Relaxed structures: CoTeMoO6

In CoTeMoO6, every Co atom was replaced by Fe, Ni or Cd. Each began in the structure of CoTeMoO6, and the atoms and the lattice relaxed within its symmetry.

CoTeMoO6 (P21212), spin-polarized, not the ground state, relaxed in r2SCAN+rVV10:
{"group": "P2_12_12", "cell": {"a": 5.042, "b": 5.211, "c": 8.747}, "sites": [["Co", "2a", 0, 0, 0.0241], ["Mo", "2b", 0, 0.5, 0.692], ["O", "4c", 0.1548, 0.7128, 0.5726], ["O", "4c", 0.2211, 0.3189, 0.1094], ["O", "4c", 0.242, 0.8169, 0.2026], ["Te", "2b", 0, 0.5, 0.25]]}

CoTeMoO6 (P21212), spin-polarized, not the ground state, relaxed in rVV10:
{"group": "P2_12_12", "cell": {"a": 5.099, "b": 5.304, "c": 8.856}, "sites": [["Co", "2a", 0, 0, 0.0245], ["Mo", "2b", 0, 0.5, 0.6892], ["O", "4c", 0.1562, 0.7129, 0.5704], ["O", "4c", 0.2225, 0.3185, 0.1086], ["O", "4c", 0.2426, 0.8203, 0.2047], ["Te", "2b", 0, 0.5, 0.2514]]}

FeTeMoO6 (P21212), spin-polarized, not the ground state, relaxed in rVV10:
{"group": "P2_12_12", "cell": {"a": 5.054, "b": 5.374, "c": 8.936}, "sites": [["Fe", "2a", 0, 0, 0.029], ["Mo", "2b", 0, 0.5, 0.6879], ["O", "4c", 0.1501, 0.7158, 0.5709], ["O", "4c", 0.231, 0.8306, 0.2079], ["O", "4c", 0.2311, 0.331, 0.1109], ["Te", "2b", 0, 0.5, 0.2528]]}

NiTeMoO6 (P21212), spin-polarized, not the ground state, relaxed in rVV10:
{"group": "P2_12_12", "cell": {"a": 5.021, "b": 5.381, "c": 8.856}, "sites": [["Mo", "2b", 0, 0.5, 0.6887], ["Ni", "2a", 0, 0, 0.0394], ["O", "4c", 0.1467, 0.7184, 0.5712], ["O", "4c", 0.2276, 0.8333, 0.2069], ["O", "4c", 0.2349, 0.3288, 0.1044], ["Te", "2b", 0, 0.5, 0.2449]]}

CdTeMoO6 (P21212), relaxed in r2SCAN+rVV10:
{"group": "P2_12_12", "cell": {"a": 5.261, "b": 5.262, "c": 8.991}, "sites": [["Cd", "2a", 0, 0, 0.0001], ["Mo", "2b", 0, 0.5, 0.6845], ["O", "4c", 0.1821, 0.3178, 0.5679], ["O", "4c", 0.1941, 0.694, 0.1258], ["O", "4c", 0.2178, 0.7176, 0.7869], ["Te", "2b", 0, 0.5, 0.2617]]}

CdTeMoO6 (started in P21212), relaxed in rVV10:
{"group": "P-42_1m", "cell": {"a": 5.345, "c": 9.097}, "sites": [["Cd", "2a", 0, 0, 0], ["Mo", "2c", 0, 0.5, 0.6813], ["O", "4e", 0.1824, 0.6824, 0.5648], ["O", "4e", 0.1946, 0.3054, 0.1263], ["O", "4e", 0.2153, 0.2847, 0.7843], ["Te", "2c", 0, 0.5, 0.2636]]}

CdTeMoO6 (P21212), held on the lattice of CoTeMoO6, relaxed in r2SCAN+rVV10:
{"group": "P2_12_12", "cell": {"a": 5.043, "b": 5.211, "c": 8.747}, "sites": [["Cd", "2a", 0, 0, 0.0074], ["Mo", "2b", 0, 0.5, 0.6806], ["O", "4c", 0.1889, 0.6838, 0.5591], ["O", "4c", 0.2069, 0.3049, 0.1335], ["O", "4c", 0.2251, 0.2867, 0.7868], ["Te", "2b", 0, 0.5, 0.2717]]}

CdTeMoO6 (P21212), held on the lattice of CoTeMoO6, relaxed in rVV10:
{"group": "P2_12_12", "cell": {"a": 5.099, "b": 5.304, "c": 8.856}, "sites": [["Cd", "2a", 0, 0, 0.0089], ["Mo", "2b", 0, 0.5, 0.6783], ["O", "4c", 0.1889, 0.6845, 0.5569], ["O", "4c", 0.2089, 0.3055, 0.1339], ["O", "4c", 0.2247, 0.2904, 0.7849], ["Te", "2b", 0, 0.5, 0.2735]]}
